Tetragonal Zr3HfCN3 from first principles

Zr3HfCN3 was modelled from Ti3HfCN3 (P4/mmm; itself made from TiN by substitution) by replacing Ti by Zr.

We optimised the atoms and lattice with plane-wave r2SCAN in our DFT code, keeping the symmetry. For comparison we relaxed it with the hybrid HSE06 (our DFT code), PBEsol (GPAW) and the machine-learned potential PET-OMat-S.

Computing times, on virtual CPUs of a shared AMD EPYC server
Method | k-points | One run
r2SCAN (our DFT code) | 9×9×9 | 47 s on 1 CPU
r2SCAN (VASP) | 9×9×9 | not given
PBEsol (GPAW) | 9×9×9 | not given
v2-sregTM (VASP) | 9×9×9 | not given
MS2 (VASP) | 9×9×9 | not given
HSE06 (our DFT code) | 7×7×7 | 46 s on 4 CPUs
HSE06 (VASP) | 8×8×8 | not given
PET-OMat-S | n/a | under 1 s on 1 CPU
One run is the wall time to compute the 8-atom cell from scratch, at fixed geometry with those k-points, plus any analysis of its bands, orbitals and charges, which differs between methods. HSE06 (VASP) takes its exact exchange from every second k-point along each axis.

The formation energy's elemental references include diamond-cubic C. HSE06 tends to make a metal's bands too wide and its moments too large, so a GGA is often nearer to measurement. The density of states is a broadened average over interpolated bands, and can be 20% or more from the value at the Fermi level itself.

Tetragonal, P4/mmm (No. 123), with a = 4.602 Å, c = 4.599 Å
C 1b (0, 0, 1/2)
N 1d (1/2, 1/2, 1/2), 2f (0, 1/2, 0)
Zr 2e (0, 1/2, 1/2), 1c (1/2, 1/2, 0)
Hf 1a (0, 0, 0)

Property | r2SCAN | HSE06 | PBEsol | PET-OMat-S
Formation energy (eV/atom) | −1.757 | −1.678 | −1.734 | −1.631
Volume per atom (Å³) | 12.18 | 12.03 | 11.88 | 12.24
Bulk modulus (GPa) | n/a | 270 | n/a | 238
Density of states at E_F (states/eV per atom) | 0.29 | 0.23 | 0.29 | n/a
Shear modulus (GPa) | n/a | 190 | n/a | 150
Debye temperature from elasticity (K) | n/a | 671 | n/a | 600
Highest phonon at Γ (cm⁻¹) | n/a | 571 | n/a | 548

It has no band gap in r2SCAN, and the states at the Fermi level are mainly Zr d. It has none in HSE06 either.

At 0 K, HSE06 finds no imaginary vibration at the zone centre.